Computed properties of TlSbSTe (Pmm2)

TlSbSTe was derived from NaBiSTe (Pmm2; itself made from NaBiS2 by substitution) by replacing Bi by Sb, then replacing Na by Tl.

Method
rVV10: plane-wave DFT (our DFT code), gave the structure
SCAN: meta-GGA DFT (VASP), at the rVV10 geometry

Computing times, on virtual CPUs of a shared Intel Xeon (Granite Rapids) server
Method | k-points | One run
rVV10 (our DFT code) | 7×5×2 | 3.2 min on 1 CPU
SCAN (VASP) | 7×5×2 | not given
One run is the wall time to compute the 12-atom cell from scratch, at fixed geometry with those k-points, plus any analysis of its bands, orbitals and charges, which differs between methods.

A machine-learned potential finds that this structure, once disturbed, distorts and gains at least 80 meV per atom. The density of states is a broadened average over interpolated bands, and can be 20% or more from the value at the Fermi level itself. The formation energy's elemental references include the S8 molecule. The geometry comes from the rVV10 functional, which tends to make lattice constants too large, by up to about 3%.

Structure
The crystal is orthorhombic, Pmm2 (No. 25), with a = 4.338 Å, b = 6.158 Å, c = 13.323 Å. Its sites are Tl 1a (0, 0, 0.0224), 1a (0, 0, 0.6476), 1a (0, 0, 0.3352); S 1b (0, 1/2, 0.6684), 1c (1/2, 0, 0.4955), 1c (1/2, 0, 0.1738); Te 1b (0, 1/2, 0.9974), 1c (1/2, 0, 0.8363), 1b (0, 1/2, 0.3468); Sb 1d (1/2, 1/2, 0.8056), 1d (1/2, 1/2, 0.5085), 1d (1/2, 1/2, 0.1624).

Properties
Formation energy (eV/atom): rVV10 gives −0.156
Volume per atom (Å³): rVV10 gives 29.66
Density of states within 0.4 eV of E_F (states/eV per atom): rVV10 gives 0.46, SCAN gives 0.42

It has no band gap in rVV10, and the states at the Fermi level are mainly Sb p, S p and Te p.